Relaxed structures: BaFe2As2

In BaFe2As2 at 20 GPa, every Fe atom was replaced by Mn, Ni or Cu. Each began in the structure of BaFe2As2, and the atoms and the lattice relaxed at 20 GPa within its symmetry.

BaFe2As2 (I4/mmm), at 20 GPa, relaxed in PBEsol (VASP):
{"group": "I4/mmm", "cell": {"a": 3.815, "c": 10.919}, "sites": [["As", "4e", 0, 0, 0.356], ["Ba", "2a", 0, 0, 0], ["Fe", "4d", 0, 0.5, 0.25]]}

BaMn2As2 (I4/mmm), at 20 GPa, spin-polarized, relaxed in PBEsol (VASP):
{"group": "I4/mmm", "cell": {"a": 3.654, "c": 12.32}, "sites": [["As", "4e", 0, 0, 0.3628], ["Ba", "2a", 0, 0, 0], ["Mn", "4d", 0, 0.5, 0.25]]}

BaNi2As2 (I4/mmm), at 20 GPa, relaxed in PBEsol (VASP):
{"group": "I4/mmm", "cell": {"a": 4.038, "c": 9.646}, "sites": [["As", "4e", 0, 0, 0.3639], ["Ba", "2a", 0, 0, 0], ["Ni", "4d", 0, 0.5, 0.25]]}

BaCu2As2 (I4/mmm), at 20 GPa, relaxed in PBEsol (VASP):
{"group": "I4/mmm", "cell": {"a": 4.136, "c": 9.538}, "sites": [["As", "4e", 0, 0, 0.3713], ["Ba", "2a", 0, 0, 0], ["Cu", "4d", 0, 0.5, 0.25]]}
